Magnetic moments of Cd4Ni2O7 (Cmce)

The starting structure is that of Ca4Mn2O7 (Cmce), with Mn replaced by Ni, and Ca replaced by Cd.

Method
VASP relaxed the atoms and the lattice in PBE+U, with PBE PAW potentials (O, Ni_pv, Cd), a 520 eV cutoff, Gaussian smearing of 0.05 eV, U = 6.2 eV on Ni d and 5×5×3 k-points along the computed cell's own vectors. r2SCAN was run once at that geometry, with no U, from the same starting spins. The spins are collinear and spin–orbit coupling is left out, so no moment has an orbital part. An atom's moment is the part within a sphere round it, so the atoms' moments needn't add up to the cell's. In a test, such moments on V to Ni lay typically 0.2 to 0.4 μB from measured ordered moments. In a test, a search of spin orders like the one below ended with antiparallel spins for three in four known antiferromagnets, and with parallel ones for seven in eight ferromagnets.

Computing times, on virtual CPUs of a shared server
Method | k-points | Work | Runs | Total CPU time
PBE+U (VASP) | 5×5×3 | 1 cell of 26 atoms, relaxed | 12 | 19 h
r2SCAN (VASP) | 5×5×3 | 1 cell of 26 atoms, fixed geometry | 1 | 2.3 h
A total includes any relaxation, mostly from another method's geometry, and further runs for band edges, spin states, other properties or references, whose cells and meshes can differ.

In a metal, r2SCAN tends to overstate moments. The PBE+U formation energy is against the pure elements, each relaxed by the same method but with no U on Ni. It includes the fitted corrections of Wang et al. (2021) that the Materials Project uses: −0.687 eV for each O and −2.541 eV for each Ni. In a test on known compounds, such values lay typically 0.05 eV per atom from measured enthalpies, and over 0.18 in one case of ten. It doesn't show whether the crystal is stable against other compounds.

Results
Net spin moment of the 26-atom cell: PBE+U gives 4.00 μB, r2SCAN gives 4.00 μB
Formation energy: PBE+U gives −1.088 eV/atom
Volume: PBE+U gives 12.43 Å³ per atom

In PBE+U the state given has parallel spins, and no gap or one of under 0.1 eV. Its spins started with sizes of 3 μB on Ni. The crystal was first relaxed from a start with parallel spins, and two other patterns of signs were then tried at that geometry. The first state is the one given. The nearest other had antiparallel spins that cancel, and lay 36 meV per atom of Ni above it. An order that wasn't tried may lie lower. The relaxation kept the symmetry of the atoms and their starting spins. Any distortions of under 0.02 Å were then averaged out.

Structure
The crystal is orthorhombic, Cmce (No. 64), with a = 12.228 Å, b = 5.412 Å, c = 9.763 Å. These and the sites are of the conventional cell, and the computed one has 26 atoms.

Element | Site | Position | Spin moment in PBE+U (μB) | Spin moment in r2SCAN (μB)
O | 4b | 0, 0, 1/2 | −0.14 | 0.00
O | 8f | 0, 0.0980, 0.1848 | −0.06 | 0.10
O | 16g | 0.3385, 0.2488, 0.1242 | −0.13 | −0.04
Ni | 8f | 0, 0.2617, 0.3694 | 1.42 | 0.95
Cd | 16g | 0.1544, 0.2978, 0.1239 | 0.00 | 0.00